Relaxed structures: Hf2SSeTe2

In Hf2SSeTe2, every Hf atom was replaced by Ti, Ge or Zr. Each began in the structure of Hf2SSeTe2, and the atoms and the lattice relaxed within its symmetry.

Hf2SSeTe2 (P3m1), relaxed in r2SCAN+D3(BJ):
{"group": "P3m1", "cell": {"a": 3.82, "c": 25.778}, "sites": [["Hf", "1b", "1/3", "2/3", 0.246], ["Hf", "1b", "1/3", "2/3", 0.5208], ["Hf", "1b", "1/3", "2/3", 0.739], ["Hf", "1b", "1/3", "2/3", 0.9941], ["S", "1a", 0, 0, 0.6877], ["S", "1c", "2/3", "1/3", 0.5702], ["Se", "1a", 0, 0, 0.1884], ["Se", "1c", "2/3", "1/3", 0.7993], ["Te", "1a", 0, 0, 0.4486], ["Te", "1a", 0, 0, 0.9239], ["Te", "1c", "2/3", "1/3", 0.0644], ["Te", "1c", "2/3", "1/3", 0.3176]]}

Hf2SSeTe2 (P3m1), relaxed in rVV10:
{"group": "P3m1", "cell": {"a": 3.852, "c": 25.802}, "sites": [["Hf", "1b", "1/3", "2/3", 0.2461], ["Hf", "1b", "1/3", "2/3", 0.522], ["Hf", "1b", "1/3", "2/3", 0.7383], ["Hf", "1b", "1/3", "2/3", 0.9936], ["S", "1a", 0, 0, 0.6864], ["S", "1c", "2/3", "1/3", 0.5718], ["Se", "1a", 0, 0, 0.1872], ["Se", "1c", "2/3", "1/3", 0.8001], ["Te", "1a", 0, 0, 0.4481], ["Te", "1a", 0, 0, 0.9218], ["Te", "1c", "2/3", "1/3", 0.0655], ["Te", "1c", "2/3", "1/3", 0.3192]]}

Hf2SSeTe2 (P3m1), relaxed in HSE06+D3(BJ):
{"group": "P3m1", "cell": {"a": 3.759, "c": 24.709}, "sites": [["Hf", "1b", "1/3", "2/3", 0.2469], ["Hf", "1b", "1/3", "2/3", 0.5188], ["Hf", "1b", "1/3", "2/3", 0.7393], ["Hf", "1b", "1/3", "2/3", 0.995], ["S", "1a", 0, 0, 0.6849], ["S", "1c", "2/3", "1/3", 0.5715], ["Se", "1a", 0, 0, 0.1857], ["Se", "1c", "2/3", "1/3", 0.8029], ["Te", "1a", 0, 0, 0.4433], ["Te", "1a", 0, 0, 0.9212], ["Te", "1c", "2/3", "1/3", 0.0688], ["Te", "1c", "2/3", "1/3", 0.3217]]}

Ti2SSeTe2 (P3m1), relaxed in r2SCAN+D3(BJ):
{"group": "P3m1", "cell": {"a": 3.61, "c": 25.377}, "sites": [["S", "1a", 0, 0, 0.6889], ["S", "1c", "2/3", "1/3", 0.5735], ["Se", "1a", 0, 0, 0.186], ["Se", "1c", "2/3", "1/3", 0.7995], ["Te", "1a", 0, 0, 0.4533], ["Te", "1a", 0, 0, 0.9227], ["Te", "1c", "2/3", "1/3", 0.0623], ["Te", "1c", "2/3", "1/3", 0.314], ["Ti", "1b", "1/3", "2/3", 0.2419], ["Ti", "1b", "1/3", "2/3", 0.5266], ["Ti", "1b", "1/3", "2/3", 0.739], ["Ti", "1b", "1/3", "2/3", 0.9923]]}

Ti2SSeTe2 (P3m1), relaxed in rVV10:
{"group": "P3m1", "cell": {"a": 3.657, "c": 25.528}, "sites": [["S", "1a", 0, 0, 0.6884], ["S", "1c", "2/3", "1/3", 0.574], ["Se", "1a", 0, 0, 0.1855], ["Se", "1c", "2/3", "1/3", 0.8], ["Te", "1a", 0, 0, 0.453], ["Te", "1a", 0, 0, 0.9215], ["Te", "1c", "2/3", "1/3", 0.0626], ["Te", "1c", "2/3", "1/3", 0.3153], ["Ti", "1b", "1/3", "2/3", 0.2421], ["Ti", "1b", "1/3", "2/3", 0.5274], ["Ti", "1b", "1/3", "2/3", 0.7383], ["Ti", "1b", "1/3", "2/3", 0.9918]]}

Ti2SSeTe2 (P3m1), relaxed in HSE06+D3(BJ):
{"group": "P3m1", "cell": {"a": 3.54, "c": 24.216}, "sites": [["S", "1a", 0, 0, 0.6864], ["S", "1c", "2/3", "1/3", 0.5739], ["Se", "1a", 0, 0, 0.1839], ["Se", "1c", "2/3", "1/3", 0.803], ["Te", "1a", 0, 0, 0.4478], ["Te", "1a", 0, 0, 0.9207], ["Te", "1c", "2/3", "1/3", 0.0664], ["Te", "1c", "2/3", "1/3", 0.3179], ["Ti", "1b", "1/3", "2/3", 0.2433], ["Ti", "1b", "1/3", "2/3", 0.5237], ["Ti", "1b", "1/3", "2/3", 0.7396], ["Ti", "1b", "1/3", "2/3", 0.9935]]}

Ge2SSeTe2 (P3m1), unstable to distortion according to a learned potential, relaxed in r2SCAN+D3(BJ):
{"group": "P3m1", "cell": {"a": 3.65, "c": 25.527}, "sites": [["Ge", "1b", "1/3", "2/3", 0.2437], ["Ge", "1b", "1/3", "2/3", 0.5237], ["Ge", "1b", "1/3", "2/3", 0.74], ["Ge", "1b", "1/3", "2/3", 0.9928], ["S", "1a", 0, 0, 0.6879], ["S", "1c", "2/3", "1/3", 0.5747], ["Se", "1a", 0, 0, 0.1862], ["Se", "1c", "2/3", "1/3", 0.798], ["Te", "1a", 0, 0, 0.4511], ["Te", "1a", 0, 0, 0.9234], ["Te", "1c", "2/3", "1/3", 0.0627], ["Te", "1c", "2/3", "1/3", 0.3158]]}

Ge2SSeTe2 (P3m1), unstable to distortion according to a learned potential, relaxed in rVV10:
{"group": "P3m1", "cell": {"a": 3.657, "c": 26.647}, "sites": [["Ge", "1b", "1/3", "2/3", 0.2361], ["Ge", "1b", "1/3", "2/3", 0.536], ["Ge", "1b", "1/3", "2/3", 0.7408], ["Ge", "1b", "1/3", "2/3", 0.987], ["S", "1a", 0, 0, 0.6889], ["S", "1c", "2/3", "1/3", 0.5852], ["Se", "1a", 0, 0, 0.18], ["Se", "1c", "2/3", "1/3", 0.7993], ["Te", "1a", 0, 0, 0.4446], ["Te", "1a", 0, 0, 0.9148], ["Te", "1c", "2/3", "1/3", 0.0639], ["Te", "1c", "2/3", "1/3", 0.3234]]}

Ge2SSeTe2 (P3m1), unstable to distortion according to a learned potential, relaxed in HSE06+D3(BJ):
{"group": "P3m1", "cell": {"a": 3.584, "c": 24.38}, "sites": [["Ge", "1b", "1/3", "2/3", 0.244], ["Ge", "1b", "1/3", "2/3", 0.5201], ["Ge", "1b", "1/3", "2/3", 0.7407], ["Ge", "1b", "1/3", "2/3", 0.995], ["S", "1a", 0, 0, 0.6867], ["S", "1c", "2/3", "1/3", 0.5733], ["Se", "1a", 0, 0, 0.1833], ["Se", "1c", "2/3", "1/3", 0.8014], ["Te", "1a", 0, 0, 0.4444], ["Te", "1a", 0, 0, 0.9222], ["Te", "1c", "2/3", "1/3", 0.0689], ["Te", "1c", "2/3", "1/3", 0.3201]]}

Zr2SSeTe2 (P3m1), relaxed in r2SCAN+D3(BJ) (doubtful):
{"group": "P3m1", "cell": {"a": 3.844, "c": 25.66}, "sites": [["S", "1a", 0, 0, 0.6872], ["S", "1c", "2/3", "1/3", 0.5707], ["Se", "1a", 0, 0, 0.1875], ["Se", "1c", "2/3", "1/3", 0.8003], ["Te", "1a", 0, 0, 0.4474], ["Te", "1a", 0, 0, 0.9226], ["Te", "1c", "2/3", "1/3", 0.0657], ["Te", "1c", "2/3", "1/3", 0.3187], ["Zr", "1b", "1/3", "2/3", 0.2457], ["Zr", "1b", "1/3", "2/3", 0.5211], ["Zr", "1b", "1/3", "2/3", 0.7391], ["Zr", "1b", "1/3", "2/3", 0.9941]]}

Zr2SSeTe2 (P3m1), relaxed in rVV10:
{"group": "P3m1", "cell": {"a": 3.871, "c": 25.774}, "sites": [["S", "1a", 0, 0, 0.6862], ["S", "1c", "2/3", "1/3", 0.5721], ["Se", "1a", 0, 0, 0.1863], ["Se", "1c", "2/3", "1/3", 0.8011], ["Te", "1a", 0, 0, 0.4471], ["Te", "1a", 0, 0, 0.9208], ["Te", "1c", "2/3", "1/3", 0.0665], ["Te", "1c", "2/3", "1/3", 0.3199], ["Zr", "1b", "1/3", "2/3", 0.2457], ["Zr", "1b", "1/3", "2/3", 0.5223], ["Zr", "1b", "1/3", "2/3", 0.7385], ["Zr", "1b", "1/3", "2/3", 0.9936]]}

Zr2SSeTe2 (P3m1), relaxed in HSE06+D3(BJ):
{"group": "P3m1", "cell": {"a": 3.763, "c": 24.592}, "sites": [["S", "1a", 0, 0, 0.6844], ["S", "1c", "2/3", "1/3", 0.5719], ["Se", "1a", 0, 0, 0.185], ["Se", "1c", "2/3", "1/3", 0.8038], ["Te", "1a", 0, 0, 0.4422], ["Te", "1a", 0, 0, 0.9199], ["Te", "1c", "2/3", "1/3", 0.0699], ["Te", "1c", "2/3", "1/3", 0.323], ["Zr", "1b", "1/3", "2/3", 0.2469], ["Zr", "1b", "1/3", "2/3", 0.519], ["Zr", "1b", "1/3", "2/3", 0.7392], ["Zr", "1b", "1/3", "2/3", 0.9949]]}

Ti2SSeTe2 (P3m1), held on the lattice of Hf2SSeTe2, relaxed in r2SCAN+D3(BJ):
{"group": "P3m1", "cell": {"a": 3.82, "c": 25.774}, "sites": [["S", "1a", 0, 0, 0.6958], ["S", "1c", "2/3", "1/3", 0.5699], ["Se", "1a", 0, 0, 0.1884], ["Se", "1c", "2/3", "1/3", 0.7979], ["Te", "1a", 0, 0, 0.4582], ["Te", "1a", 0, 0, 0.9254], ["Te", "1c", "2/3", "1/3", 0.0567], ["Te", "1c", "2/3", "1/3", 0.3083], ["Ti", "1b", "1/3", "2/3", 0.2396], ["Ti", "1b", "1/3", "2/3", 0.5281], ["Ti", "1b", "1/3", "2/3", 0.741], ["Ti", "1b", "1/3", "2/3", 0.9908]]}

Ti2SSeTe2 (P3m1), held on the lattice of Hf2SSeTe2, relaxed in rVV10:
{"group": "P3m1", "cell": {"a": 3.852, "c": 25.801}, "sites": [["S", "1a", 0, 0, 0.6946], ["S", "1c", "2/3", "1/3", 0.5695], ["Se", "1a", 0, 0, 0.1881], ["Se", "1c", "2/3", "1/3", 0.7988], ["Te", "1a", 0, 0, 0.4557], ["Te", "1a", 0, 0, 0.9246], ["Te", "1c", "2/3", "1/3", 0.0588], ["Te", "1c", "2/3", "1/3", 0.3106], ["Ti", "1b", "1/3", "2/3", 0.2403], ["Ti", "1b", "1/3", "2/3", 0.5276], ["Ti", "1b", "1/3", "2/3", 0.74], ["Ti", "1b", "1/3", "2/3", 0.9914]]}

Ti2SSeTe2 (P3m1), held on the lattice of Hf2SSeTe2, relaxed in HSE06+D3(BJ):
{"group": "P3m1", "cell": {"a": 3.759, "c": 24.72}, "sites": [["S", "1a", 0, 0, 0.6931], ["S", "1c", "2/3", "1/3", 0.568], ["Se", "1a", 0, 0, 0.1876], ["Se", "1c", "2/3", "1/3", 0.8003], ["Te", "1a", 0, 0, 0.4511], ["Te", "1a", 0, 0, 0.9256], ["Te", "1c", "2/3", "1/3", 0.062], ["Te", "1c", "2/3", "1/3", 0.3127], ["Ti", "1b", "1/3", "2/3", 0.2419], ["Ti", "1b", "1/3", "2/3", 0.5232], ["Ti", "1b", "1/3", "2/3", 0.7409], ["Ti", "1b", "1/3", "2/3", 0.9937]]}
